Crystal record: SrCuGe2 (Cmcm)

SrCuGe2 was modelled from BaCuGe2 (Cmcm) by replacing Ba by Sr.

VASP relaxed the cell in r2SCAN, with PBE PAW potentials (Cu, Ge_d, Sr_sv), a 520 eV cutoff, Gaussian smearing of 0.1 eV. A copy was also relaxed with PBEsol (VASP) and the machine-learned potential PET-MAD-S 1.6.

Computing times, on virtual CPUs of a shared Intel Xeon server
Method | k-points | One run
r2SCAN (VASP) | 9×9×9 | not given
r2SCAN (GPAW) | 9×9×9 | 8 min on 8 CPUs
PBEsol (VASP) | 9×9×9 | not given
PET-MAD-S 1.6 | n/a | under 1 s on 1 CPU
One run is the wall time to compute the 8-atom cell from scratch, at fixed geometry with those k-points, plus any analysis of its bands, orbitals and charges, which differs between methods.

The density of states is a broadened average over interpolated bands, and can be 20% or more from the value at the Fermi level itself.

The crystal is orthorhombic (Cmcm). Its primitive cell in POSCAR format:
SrCuGe2
1.0
0 0 -4.1536
-4.4612 0 0
-2.2306 8.9332 0
Cu Ge Sr
2 4 2
Direct
0.75 0.6765 0.6469
0.25 0.3235 0.3531
0.75 0.5397 0.9205
0.25 0.4603 0.0795
0.75 0.2486 0.5028
0.25 0.7514 0.4972
0.75 0.8933 0.2135
0.25 0.1067 0.7865

Method | Formation energy (eV/atom) | Volume per atom (Å³) | Bulk modulus (GPa) | Density of states within 0.4 eV of E_F (states/eV per atom)
r2SCAN | −0.461 | 20.69 | n/a | 0.33
PBEsol | −0.461 | 20.21 | n/a | 0.36
PET-MAD-S 1.6 | −0.478 | 20.62 | 67 | n/a

It has no band gap in r2SCAN, and the states at the Fermi level are mainly Ge p and Cu d.

At 0 K, PET-MAD-S 1.6 finds no imaginary vibration in a supercell of 32 atoms.